Relaxed structures: ZrTi3Nb2N6

A uniaxial stress strained ZrTi3Nb2N6 along [100]. Positive strain is tensile. Indices refer to the conventional cell of the ordered crystal (P4/mmm). The atoms and the rest of the lattice relaxed, so that the only stress is the imposed one.

ZrTi3Nb2N6 (P4/mmm), +1.5% uniaxial strain along [100], relaxed in r2SCAN (VASP):
{"group": "Pmmm", "cell": {"a": 3.076, "b": 3.142, "c": 13.029}, "sites": [["N", "1c", 0, 0, 0.5], ["N", "1f", 0.5, 0.5, 0], ["N", "2q", 0, 0, 0.1743], ["N", "2t", 0.5, 0.5, 0.3418], ["Nb", "2t", 0.5, 0.5, 0.1785], ["Ti", "1h", 0.5, 0.5, 0.5], ["Ti", "2q", 0, 0, 0.3383], ["Zr", "1a", 0, 0, 0]]}

ZrTi3Nb2N6 (P4/mmm), +1.5% uniaxial strain along [100], relaxed in PBEsol (VASP):
{"group": "Pmmm", "cell": {"a": 3.052, "b": 3.12, "c": 12.919}, "sites": [["N", "1c", 0, 0, 0.5], ["N", "1f", 0.5, 0.5, 0], ["N", "2q", 0, 0, 0.1748], ["N", "2t", 0.5, 0.5, 0.341], ["Nb", "2t", 0.5, 0.5, 0.177], ["Ti", "1h", 0.5, 0.5, 0.5], ["Ti", "2q", 0, 0, 0.3389], ["Zr", "1a", 0, 0, 0]]}

ZrTi3Nb2N6 (P4/mmm), +3% uniaxial strain along [100], relaxed in r2SCAN (VASP):
{"group": "Pmmm", "cell": {"a": 3.057, "b": 3.189, "c": 13.004}, "sites": [["N", "1c", 0, 0, 0.5], ["N", "1f", 0.5, 0.5, 0], ["N", "2q", 0, 0, 0.1745], ["N", "2t", 0.5, 0.5, 0.3417], ["Nb", "2t", 0.5, 0.5, 0.1782], ["Ti", "1h", 0.5, 0.5, 0.5], ["Ti", "2q", 0, 0, 0.3386], ["Zr", "1a", 0, 0, 0]]}

ZrTi3Nb2N6 (P4/mmm), +3% uniaxial strain along [100], relaxed in PBEsol (VASP):
{"group": "Pmmm", "cell": {"a": 3.032, "b": 3.166, "c": 12.901}, "sites": [["N", "1c", 0, 0, 0.5], ["N", "1f", 0.5, 0.5, 0], ["N", "2q", 0, 0, 0.1749], ["N", "2t", 0.5, 0.5, 0.341], ["Nb", "2t", 0.5, 0.5, 0.1768], ["Ti", "1h", 0.5, 0.5, 0.5], ["Ti", "2q", 0, 0, 0.3391], ["Zr", "1a", 0, 0, 0]]}

ZrTi3Nb2N6 (P4/mmm), +4.5% uniaxial strain along [100], relaxed in r2SCAN (VASP):
{"group": "Pmmm", "cell": {"a": 3.039, "b": 3.235, "c": 12.981}, "sites": [["N", "1c", 0, 0, 0.5], ["N", "1f", 0.5, 0.5, 0], ["N", "2q", 0, 0, 0.1747], ["N", "2t", 0.5, 0.5, 0.3417], ["Nb", "2t", 0.5, 0.5, 0.178], ["Ti", "1h", 0.5, 0.5, 0.5], ["Ti", "2q", 0, 0, 0.3388], ["Zr", "1a", 0, 0, 0]]}

ZrTi3Nb2N6 (P4/mmm), +4.5% uniaxial strain along [100], relaxed in PBEsol (VASP):
{"group": "Pmmm", "cell": {"a": 3.013, "b": 3.212, "c": 12.884}, "sites": [["N", "1c", 0, 0, 0.5], ["N", "1f", 0.5, 0.5, 0], ["N", "2q", 0, 0, 0.1751], ["N", "2t", 0.5, 0.5, 0.3409], ["Nb", "2t", 0.5, 0.5, 0.1767], ["Ti", "1h", 0.5, 0.5, 0.5], ["Ti", "2q", 0, 0, 0.3394], ["Zr", "1a", 0, 0, 0]]}

ZrTi3Nb2N6 (P4/mmm), +4.5% uniaxial strain along [100], other dimensions held, relaxed in r2SCAN (VASP):
{"group": "Pmmm", "cell": {"a": 3.096, "b": 3.235, "c": 13.051}, "sites": [["N", "1c", 0, 0, 0.5], ["N", "1f", 0.5, 0.5, 0], ["N", "2q", 0, 0, 0.1747], ["N", "2t", 0.5, 0.5, 0.3417], ["Nb", "2t", 0.5, 0.5, 0.1786], ["Ti", "1h", 0.5, 0.5, 0.5], ["Ti", "2q", 0, 0, 0.3388], ["Zr", "1a", 0, 0, 0]]}

ZrTi3Nb2N6 (P4/mmm), +4.5% uniaxial strain along [100], other dimensions held, relaxed in PBEsol (VASP):
{"group": "Pmmm", "cell": {"a": 3.074, "b": 3.212, "c": 12.937}, "sites": [["N", "1c", 0, 0, 0.5], ["N", "1f", 0.5, 0.5, 0], ["N", "2q", 0, 0, 0.175], ["N", "2t", 0.5, 0.5, 0.341], ["Nb", "2t", 0.5, 0.5, 0.1771], ["Ti", "1h", 0.5, 0.5, 0.5], ["Ti", "2q", 0, 0, 0.3393], ["Zr", "1a", 0, 0, 0]]}
